Computed properties of Co2GaSn (P4/mmm)

The starting structure is that of CoGa (Pm-3m), with 1/2 of the Ga replaced by Sn in one ordered arrangement.

How was it computed?
The geometry is from PBE (GPAW, 650 eV cutoff) under symmetry constraints. Single-point runs followed with all-electron PBEsol (FLEUR). Values from the machine-learned potential SevenNet-l3i5 follow a separate relaxation.

Computing times, on virtual CPUs of a shared server
Method | k-points | One run
PBE (GPAW) | 12×12×6 | 3 min on 2 CPUs
PBEsol (FLEUR) | 12×12×6 | not given
SevenNet-l3i5 | n/a | under 1 s on 1 CPU
One run is the wall time to compute the 4-atom cell from scratch, at fixed geometry with those k-points, plus any analysis of its bands, orbitals and charges, which differs between methods.

The density of states is a broadened average over interpolated bands, and can be 20% or more from the value at the Fermi level itself. The Fermi velocity is from interpolated bands, which at times puts it 10 to 20% too low. Bulk Co2GaSn was computed with parallel spins. At its relaxed geometry under PBE, the lower of two antiparallel starts ends about 30 meV per magnetic atom higher, and no other order was tried. The k-mesh alone can make changes of about 3% in the density of states, so its trend here is hardly resolved. A review of the runs doubts the density of states, as the average over energy may be far from the value at the Fermi level itself, and can even change the other way.

What does the calculation predict?
Property | PBE | SevenNet-l3i5 | PBEsol
Formation energy (eV/atom) | −0.018 | −0.083 | n/a
Spin moment per atom (μB) | 0.35 | n/a | 0.33
Volume per atom (Å³) | 13.90 | 13.76 | n/a
Bulk modulus (GPa) | n/a | 135 | n/a
Density of states at E_F (states/eV per atom) | 0.43 | n/a | 0.47
Mean Fermi velocity (10⁵ m/s) | 4.7 | n/a | 4.3

It has no band gap in PBE, and the states at the Fermi level are mainly Co d.

What is known of its stability?
At 0 K, SevenNet-l3i5 finds no imaginary vibration in a supercell of 16 atoms.

Where are the atoms?
The crystal is tetragonal (P4/mmm). Its primitive cell in fractional coordinates:
a, b, c = 3.034, 3.034, 6.04 Å; α, β, γ = 90°, 90°, 90°
Co 0 0 0.7684
Co 0 0 0.2316
Ga 0.5 0.5 0
Sn 0.5 0.5 0.5